Computed properties of ZrNbCu2Sn4 (Cmm2)

This crystal was built from ZrNbCu2Sn4 (P4mm) by rearranging the Zr and Nb atoms into a pattern of space group Cmm2.

Structure relaxed by r2SCAN in a DFT program. Also run on that structure: the hybrid HSE06. Relaxed separately: PBEsol and the machine-learned potential SevenNet-0.

Computing times, on virtual CPUs of a shared AMD EPYC server
Method | k-points | One run
r2SCAN | 6×6×4 | 3.2 min on 4 CPUs
PBEsol | 6×6×4 | 3.5 min on 2 CPUs
HSE06 | 6×6×4 | 3.1 min on 16 CPUs
SevenNet-0 | n/a | under 1 s on 1 CPU
One run is the wall time to compute the 24-atom cell from scratch, at fixed geometry with those k-points, plus any analysis of its bands, orbitals and charges, which differs between methods.

HSE06 tends to make a metal's bands too wide and its moments too large, so a GGA is often nearer to measurement. The density of states is a broadened average over interpolated bands, and can be 20% or more from the value at the Fermi level itself. The k-mesh alone can make changes of about 3% in the density of states, so its trend here is hardly resolved.

Orthorhombic, Cmm2 (No. 35), with a = 5.786 Å, b = 17.325 Å, c = 9.269 Å
Cu 8f (0.245, 0.0842, 0.739), 4c (1/4, 1/4, 0.742)
Zr 4e (0, 0.1682, 0.995), 2a (0, 0, 0.489)
Nb 2b (0, 1/2, 0.004), 4e (0, 0.3353, 0.481)
Sn 4e (0, 0.1698, 0.564), 2b (0, 1/2, 0.567), 4e (0, 0.3362, 0.915), 2a (0, 0, 0.915), 8f (0.251, 0.0833, 0.242), 4c (1/4, 1/4, 0.245)

At 0 K, PBEsol finds no imaginary vibration at the zone centre, though SevenNet-0 finds it unstable, with imaginary vibration at the zone centre (down to 46i cm⁻¹). In r2SCAN another ordering, of space group Cm, lies 2 meV/atom lower.

Method | Formation energy (eV/atom) | Volume per atom (Å³) | Density of states within 0.4 eV of E_F (states/eV per atom)
r2SCAN | −0.174 | 19.36 | 0.31
HSE06 | n/a | n/a | 0.25
PBEsol | −0.239 | 18.88 | 0.34
SevenNet-0 | −0.097 | 19.98 | n/a

It has no band gap in r2SCAN, and the states at the Fermi level are mainly Nb d, Zr d and Sn p. It has none in HSE06 either.